Relaxed structures: WMoS3Te

One point defect at a time was put into WMoS3Te: Te-on-Mo antisite; Te vacancy. The perfect cell has 54 atoms. Its lattice was held, and the atoms relaxed.

A neutral Te-on-Mo antisite in WMoS3Te (R3m), 54-atom cell, spin-polarized, relaxed in r2SCAN+D3(BJ):
54
Lattice="-4.8781 8.4491 0 -9.7562 0 0 3.2521 -1.8776 12.7927" pbc="T T T"
Mo -6.451 -0.009 0.233
Mo -3.305 -0.009 0.233
Mo -4.878 2.816 0.23
Mo -8.111 2.867 0.234
Mo -1.645 2.867 0.233
Mo -9.756 5.633 0.186
Mo -6.538 5.591 0.234
Mo -3.218 5.591 0.233
Te -0.001 0.001 0.821
S -6.5 1.88 1.705
S -3.256 1.88 1.705
S -11.36 4.706 1.727
S -8.152 4.707 1.727
S -4.878 4.689 1.705
S -9.756 7.485 1.727
S -9.756 2.157 1.922
S -12.767 7.371 1.921
S -6.746 7.371 1.922
S -8.129 0.939 4.755
S -4.88 0.934 4.753
S -1.626 0.939 4.753
S -9.755 3.767 4.772
S -6.508 3.758 4.757
S -3.249 3.759 4.753
S -11.373 6.566 4.772
S -8.14 6.565 4.772
S -4.877 6.57 4.755
W -9.757 1.879 6.289
W -6.503 1.877 6.289
W -3.252 1.878 6.282
W -11.383 4.693 6.301
W -8.13 4.694 6.305
W -4.877 4.693 6.289
W -13.007 7.51 6.291
W -9.756 7.511 6.301
W -6.505 7.51 6.289
S -8.132 0.939 7.818
S -4.875 0.944 7.82
S -1.627 0.94 7.817
S -9.758 3.75 7.83
S -3.255 3.75 7.82
S -6.499 3.752 7.824
S -11.385 6.573 7.831
S -8.126 6.576 7.83
S -4.879 6.573 7.818
Te -6.504 0.024 11.027
Te -8.137 2.812 11.037
Te -4.871 2.812 11.038
Te -9.736 5.621 11.028
Te -6.504 5.64 11.037
Te -3.272 5.621 11.027
Te -3.257 -0.002 11.094
Te 0.004 -0.003 11.094
Te -1.626 2.821 11.094

A neutral Te-on-Mo antisite in WMoS3Te (R3m), 54-atom cell, spin-polarized, relaxed in rVV10:
54
Lattice="-4.957 8.5858 0 -9.914 0 0 3.3047 -1.908 12.8566" pbc="T T T"
Mo -6.554 -0.012 0.243
Mo -3.36 -0.013 0.242
Mo -8.244 2.916 0.243
Mo -4.957 2.862 0.244
Mo -1.669 2.916 0.242
Mo -9.914 5.724 0.194
Mo -6.648 5.681 0.243
Mo -3.267 5.682 0.243
Te 0.001 -0.001 0.841
S -6.606 1.91 1.733
S -3.307 1.91 1.732
S -4.957 4.766 1.733
S -11.544 4.783 1.756
S -8.285 4.783 1.757
S -9.914 7.606 1.756
S -9.914 2.207 1.953
S -12.96 7.482 1.953
S -6.868 7.483 1.953
S -4.959 0.949 4.757
S -8.26 0.954 4.761
S -1.652 0.954 4.758
S -9.913 3.829 4.781
S -6.614 3.819 4.763
S -3.301 3.82 4.757
S -11.556 6.672 4.781
S -8.273 6.67 4.781
S -4.956 6.677 4.761
W -9.915 1.909 6.316
W -6.608 1.907 6.316
W -3.305 1.908 6.309
W -11.567 4.769 6.33
W -8.262 4.77 6.334
W -4.956 4.769 6.316
W -13.218 7.631 6.319
W -9.914 7.633 6.33
W -6.611 7.632 6.316
S -8.263 0.954 7.867
S -4.954 0.96 7.869
S -1.654 0.955 7.866
S -9.916 3.81 7.881
S -6.603 3.812 7.873
S -3.308 3.81 7.869
S -11.569 6.68 7.88
S -8.258 6.683 7.881
S -4.958 6.679 7.867
Te -6.609 0.026 11.062
Te -3.308 -0.001 11.134
Te 0.003 -0.002 11.134
Te -8.267 2.859 11.072
Te -4.952 2.859 11.073
Te -1.653 2.865 11.134
Te -9.893 5.712 11.063
Te -6.61 5.73 11.072
Te -3.327 5.71 11.062

A neutral Te-on-Mo antisite in WMoS3Te (R3m), 54-atom cell, spin-polarized, relaxed in r2SCAN+D3(BJ)-ATM:
54
Lattice="-4.8866 8.4638 0 -9.7731 0 0 3.2577 -1.8808 12.9293" pbc="T T T"
Mo -6.463 -0.009 0.234
Mo -3.311 -0.009 0.234
Mo -4.887 2.821 0.23
Mo -8.126 2.872 0.234
Mo -1.647 2.872 0.234
Mo -9.773 5.643 0.185
Mo -6.55 5.601 0.234
Mo -3.223 5.601 0.234
Te 0 0 0.83
S -6.511 1.884 1.704
S -3.262 1.883 1.704
S -11.38 4.715 1.726
S -8.167 4.715 1.726
S -4.887 4.697 1.704
S -9.773 7.498 1.726
S -9.773 2.162 1.925
S -12.787 7.383 1.924
S -6.759 7.383 1.925
S -8.143 0.94 4.824
S -4.888 0.936 4.822
S -1.628 0.94 4.822
S -9.772 3.772 4.839
S -6.519 3.764 4.826
S -3.255 3.765 4.822
S -11.394 6.578 4.84
S -8.153 6.577 4.839
S -4.886 6.582 4.824
W -9.773 1.882 6.357
W -6.515 1.88 6.357
W -3.258 1.881 6.351
W -11.402 4.702 6.368
W -8.145 4.702 6.372
W -4.886 4.702 6.357
W -13.03 7.523 6.359
W -9.773 7.524 6.368
W -6.516 7.523 6.357
S -8.146 0.941 7.886
S -4.884 0.945 7.888
S -1.63 0.941 7.885
S -9.775 3.757 7.897
S -6.511 3.759 7.892
S -3.261 3.757 7.888
S -11.404 6.584 7.898
S -8.141 6.587 7.897
S -4.887 6.584 7.886
Te -6.515 0.024 11.164
Te -3.263 -0.002 11.232
Te 0.005 -0.003 11.231
Te -8.151 2.817 11.174
Te -4.879 2.817 11.175
Te -1.629 2.827 11.232
Te -9.753 5.631 11.164
Te -3.279 5.63 11.164
Te -6.515 5.651 11.174

A neutral Te vacancy in WMoS3Te (R3m), 54-atom cell, relaxed in r2SCAN+D3(BJ):
53
Lattice="-4.8781 8.4491 0 -9.7562 0 0 3.2521 -1.8776 12.7927" pbc="T T T"
Mo -8.13 2.815 0.212
Mo -9.757 5.633 0.212
Mo -6.503 5.633 0.212
Mo -6.473 0.018 0.269
Mo -0.031 0.018 0.269
Mo -3.252 0.117 0.303
Mo -4.777 2.758 0.302
Mo -1.728 2.758 0.303
Mo -3.252 5.597 0.269
S -9.768 1.913 1.744
S -6.492 1.913 1.744
S -11.358 4.666 1.744
S -8.13 4.694 1.696
S -4.903 4.665 1.744
S -13.009 7.51 1.731
S -9.719 7.503 1.744
S -6.541 7.503 1.744
S -3.252 1.878 1.882
S -8.128 0.94 4.757
S -4.88 0.941 4.764
S -1.627 0.939 4.759
S -9.755 3.756 4.756
S -6.502 3.754 4.764
S -3.254 3.756 4.764
S -11.381 6.571 4.755
S -8.131 6.57 4.756
S -4.878 6.569 4.757
W -9.755 1.878 6.29
W -6.506 1.877 6.3
W -3.251 1.877 6.298
W -11.381 4.695 6.292
W -8.131 4.694 6.293
W -4.878 4.696 6.3
W -13.008 7.51 6.289
W -9.756 7.509 6.292
W -6.504 7.509 6.29
S -8.138 0.934 7.824
S -4.878 0.934 7.828
S -1.618 0.934 7.824
S -9.756 3.755 7.823
S -6.508 3.758 7.829
S -3.248 3.757 7.828
S -11.382 6.572 7.822
S -8.13 6.571 7.823
S -4.878 6.581 7.824
Te -6.606 -0.006 11.121
Te -3.15 -0.006 11.12
Te -8.187 2.731 11.121
Te -1.569 2.731 11.12
Te -4.878 2.816 11.068
Te -9.756 5.633 11.149
Te -6.459 5.724 11.121
Te -3.298 5.725 11.121

A neutral Te vacancy in WMoS3Te (R3m), 54-atom cell, relaxed in rVV10:
53
Lattice="-4.957 8.5858 0 -9.914 0 0 3.3047 -1.908 12.8566" pbc="T T T"
Mo -8.262 2.859 0.22
Mo -9.917 5.726 0.22
Mo -6.607 5.726 0.22
Mo -6.576 0.019 0.277
Mo -0.033 0.019 0.277
Mo -3.305 0.12 0.309
Mo -4.853 2.802 0.309
Mo -1.757 2.802 0.309
Mo -3.305 5.686 0.277
S -8.262 4.77 1.722
S -9.927 1.943 1.77
S -6.597 1.944 1.77
S -11.542 4.741 1.77
S -4.982 4.741 1.77
S -13.219 7.632 1.755
S -9.877 7.625 1.77
S -6.646 7.625 1.77
S -3.305 1.908 1.911
S -8.259 0.956 4.764
S -4.959 0.956 4.772
S -1.653 0.954 4.767
S -9.913 3.817 4.763
S -6.607 3.814 4.772
S -3.307 3.816 4.772
S -11.565 6.677 4.761
S -8.262 6.676 4.763
S -4.957 6.674 4.764
W -9.913 1.909 6.318
W -6.612 1.907 6.33
W -3.303 1.907 6.329
W -11.565 4.771 6.321
W -8.262 4.77 6.321
W -4.957 4.772 6.33
W -13.218 7.631 6.317
W -9.914 7.63 6.321
W -6.61 7.631 6.318
S -8.271 0.948 7.876
S -4.957 0.948 7.879
S -1.643 0.949 7.876
S -9.914 3.816 7.873
S -6.614 3.819 7.88
S -3.299 3.819 7.879
S -11.566 6.678 7.872
S -8.262 6.678 7.873
S -4.956 6.689 7.876
Te -4.957 2.862 11.106
Te -6.714 -0.006 11.156
Te -3.2 -0.006 11.156
Te -8.319 2.774 11.156
Te -1.595 2.774 11.156
Te -9.914 5.724 11.188
Te -6.562 5.817 11.156
Te -3.352 5.817 11.156

A neutral Te vacancy in WMoS3Te (R3m), 54-atom cell, relaxed in r2SCAN+D3(BJ)-ATM:
53
Lattice="-4.8866 8.4638 0 -9.7731 0 0 3.2577 -1.8808 12.9293" pbc="T T T"
Mo -8.144 2.82 0.214
Mo -9.774 5.643 0.214
Mo -6.515 5.643 0.214
Mo -6.484 0.018 0.272
Mo -0.031 0.018 0.272
Mo -3.258 0.117 0.307
Mo -4.785 2.763 0.307
Mo -1.731 2.763 0.307
Mo -3.258 5.607 0.272
S -9.785 1.917 1.747
S -6.503 1.917 1.746
S -11.377 4.674 1.747
S -8.144 4.702 1.697
S -4.912 4.674 1.746
S -13.031 7.523 1.733
S -9.736 7.516 1.747
S -6.552 7.516 1.747
S -3.258 1.881 1.887
S -8.142 0.942 4.824
S -4.888 0.942 4.83
S -1.629 0.941 4.825
S -9.773 3.763 4.823
S -6.514 3.761 4.83
S -3.26 3.762 4.83
S -11.401 6.582 4.822
S -8.145 6.582 4.823
S -4.887 6.58 4.824
W -9.773 1.881 6.356
W -6.517 1.88 6.364
W -3.257 1.88 6.363
W -11.401 4.703 6.358
W -8.145 4.702 6.359
W -4.887 4.704 6.364
W -13.03 7.523 6.355
W -9.773 7.522 6.358
W -6.516 7.523 6.356
S -8.151 0.936 7.89
S -4.886 0.936 7.893
S -1.623 0.937 7.889
S -9.773 3.762 7.888
S -6.519 3.764 7.894
S -3.254 3.763 7.893
S -11.402 6.583 7.888
S -8.144 6.583 7.888
S -4.886 6.591 7.89
Te -4.887 2.821 11.207
Te -6.618 -0.007 11.261
Te -3.155 -0.007 11.261
Te -8.201 2.736 11.261
Te -1.572 2.736 11.261
Te -9.773 5.643 11.29
Te -6.47 5.735 11.261
Te -3.303 5.735 11.261
